Magnetic moments of Cr6Co16Ge7 (Fm-3m)

The starting structure is that of Ta6Co16Ge7 (Fm-3m), with Ta replaced by Cr.

Method
VASP relaxed the atoms and the lattice in PBE, with PBE PAW potentials (Cr_pv, Co, Ge_d), a 520 eV cutoff, Gaussian smearing of 0.1 eV and 4×4×4 k-points along the computed cell's own vectors. The spins are collinear and spin–orbit coupling is left out, so no moment has an orbital part. An atom's moment is the part within a sphere round it, so the atoms' moments needn't add up to the cell's. In a test, such moments on V to Ni lay typically 0.2 to 0.4 μB from measured ordered moments.

Computing times, on virtual CPUs of a shared server
Method | k-points | Work | Runs | Total CPU time
PBE (VASP) | 4×4×4 | 1 cell of 29 atoms, relaxed | 3 | 3.4 h
A total includes any relaxation, mostly from another method's geometry, and further runs for band edges, spin states, other properties or references, whose cells and meshes can differ.

The PBE formation energy is against the pure elements, each relaxed by the same method, and has no fitted corrections. In a test on known compounds, such values lay typically 0.05 eV per atom from measured enthalpies, and over 0.18 in one case of ten.

Structure
The crystal is cubic, Fm-3m (No. 225), with a = 11.297 Å. These and the sites are of the conventional cell, and the computed one has 29 atoms.

Element | Site | Position | Spin moment in PBE (μB)
Cr | 24e | 0, 0, 0.2852 | 2.68
Co | 32f | 0.1187, 0.1187, 0.1187 | 0.45
Co | 32f | 0.1707, 0.1707, 0.3293 | 0.56
Ge | 24d | 0, 1/4, 1/4 | −0.06
Ge | 4a | 0, 0, 0 | −0.04

Results
Property | Method and value
Net spin moment of the 29-atom cell | PBE gives 24.55 μB
Formation energy | PBE gives 0.042 eV/atom
Volume | PBE gives 12.43 Å³ per atom

In PBE the state given has parallel spins, and no gap or one of under 0.1 eV. Its spins started with sizes of 3 μB on Cr and 2.5 μB on Co. The crystal was relaxed from a start with parallel spins. No other order was tried, so the true one is left open. The relaxation kept the symmetry of the atoms and their starting spins. Any distortions of under 0.02 Å were then averaged out.

As the formation energy is positive, the crystal is unstable against its elements in this method.